Computed properties of LaYCN2O2 (P3m1)

The starting structure is a calculated one from the Open Quantum Materials Database.

HSE06: hybrid DFT (VASP), gave the structure
r2SCAN: meta-GGA DFT (VASP), relaxed for itself
SevenNet-0: machine-learned potential, relaxed for itself

Computing times, on virtual CPUs of a shared Intel Xeon server
Method | k-points | One run
HSE06 (VASP) | 4×4×2 | 6.2 min on 4 CPUs
r2SCAN (VASP) | 7×7×3 | 2 min on 1 CPU
LAK (VASP) | 7×7×3 | 2.9 min on 1 CPU
MS-B86bl (VASP) | 7×7×3 | 4.4 min on 4 CPUs
DD-r2SCANH (VASP) | 4×4×2 | 2.9 min on 4 CPUs
SevenNet-0 | n/a | under 1 s on 1 CPU
One run is the wall time to compute the 7-atom cell from scratch, at fixed geometry with those k-points, plus any analysis of its bands, orbitals and charges, which differs between methods. One run of DD-r2SCANH (VASP) leaves out the run for its permittivity. Semilocal runs correct the energies, forces and stresses of HSE06 (VASP) for a coarse k-mesh, and a single run's time leaves them out.

The formation energy's elemental references include diamond-cubic C. The HSE06 k-mesh is coarse, which can put its gap about 0.05 eV off.

data_LaYCN2O2
_symmetry_space_group_name_H-M 'P3m1'
_symmetry_Int_Tables_number 156
_cell_length_a 3.852
_cell_length_b 3.852
_cell_length_c 8.279
_cell_angle_alpha 90
_cell_angle_beta 90
_cell_angle_gamma 120
loop_
_atom_site_label
_atom_site_fract_x
_atom_site_fract_y
_atom_site_fract_z
C1 0 0 0.674
N1 0 0 0.5261
N2 0 0 0.8222
O1 0.3333 0.6667 0.2946
O2 0.6667 0.3333 0.089
Y1 0.6667 0.3333 0.3603
La1 0.3333 0.6667 0.002

La has 3 N at 2.68 and 4 O at 2.34 to 2.42 Å; Y has 3 N at 2.61 and 4 O at 2.25 to 2.29 Å.

Property | Method and value
Band gap (eV) | HSE06 gives 5.17, r2SCAN gives 4.27
Formation energy (eV/atom) | HSE06 gives −2.278, r2SCAN gives −2.406, SevenNet-0 gives −2.192
Volume per atom (Å³) | HSE06 gives 15.19, r2SCAN gives 15.27, SevenNet-0 gives 15.55
Bulk modulus (GPa) | SevenNet-0 gives 109
Harmonic-mean electron mass (m_e) | HSE06 gives 0.837

In HSE06 the gap is nearly direct. RPA@r2SCAN in the program VASP has no result, as it didn't converge within the allowed steps.

At 0 K, SevenNet-0 finds no imaginary vibration in a supercell of 28 atoms.